Relaxed structures: FeGe2

Shear strain was applied to FeGe2 between [110] and [001]. The strain is the decrease of the right angle between them, in hundredths of a radian. Only the atoms relaxed in the strained cells.

FeGe2 (I4/mcm), +1.5% shear strain between [110] and [001], spin-polarized, relaxed in PBEsol (GPAW):
{"group": "C2/m", "cell": {"a": 4.888, "b": 8.23, "c": 4.755, "beta": 120.07}, "sites": [["Fe", "4g", 0, 0.2498, 0], ["Ge", "4h", 0, 0.1564, 0.5], ["Ge", "4i", 0.1565, 0.5, 0.8127]]}

FeGe2 (I4/mcm), +1.5% shear strain between [110] and [001], spin-polarized, relaxed in r2SCAN (VASP) (doubtful):
{"group": "C2/m", "cell": {"a": 4.909, "b": 8.372, "c": 4.821, "beta": 119.74}, "sites": [["Fe", "4g", 0, 0.2498, 0], ["Ge", "4h", 0, 0.1547, 0.5], ["Ge", "4i", 0.1547, 0.5, 0.8093]]}

FeGe2 (I4/mcm), +3% shear strain between [110] and [001], spin-polarized, relaxed in PBEsol (GPAW):
{"group": "C2/m", "cell": {"a": 4.889, "b": 8.23, "c": 4.723, "beta": 119.43}, "sites": [["Fe", "4g", 0, 0.2496, 0], ["Ge", "4h", 0, 0.1564, 0.5], ["Ge", "4i", 0.1567, 0.5, 0.8127]]}

FeGe2 (I4/mcm), +3% shear strain between [110] and [001], spin-polarized, relaxed in r2SCAN (VASP) (doubtful):
{"group": "C2/m", "cell": {"a": 4.909, "b": 8.372, "c": 4.789, "beta": 119.1}, "sites": [["Fe", "4g", 0, 0.2505, 0], ["Ge", "4h", 0, 0.3453, 0.5], ["Ge", "4i", 0.1546, 0, 0.8093]]}

FeGe2 (I4/mcm), +4.5% shear strain between [110] and [001], spin-polarized, relaxed in PBEsol (GPAW):
{"group": "C2/m", "cell": {"a": 4.89, "b": 8.23, "c": 4.692, "beta": 118.79}, "sites": [["Fe", "4g", 0, 0.2494, 0], ["Ge", "4h", 0, 0.1564, 0.5], ["Ge", "4i", 0.1568, 0.5, 0.8126]]}

FeGe2 (I4/mcm), +4.5% shear strain between [110] and [001], spin-polarized, relaxed in r2SCAN (VASP) (doubtful):
{"group": "C2/m", "cell": {"a": 4.91, "b": 8.372, "c": 4.757, "beta": 118.45}, "sites": [["Fe", "4g", 0, 0.2507, 0], ["Ge", "4h", 0, 0.3453, 0.5], ["Ge", "4i", 0.1544, 0, 0.8091]]}
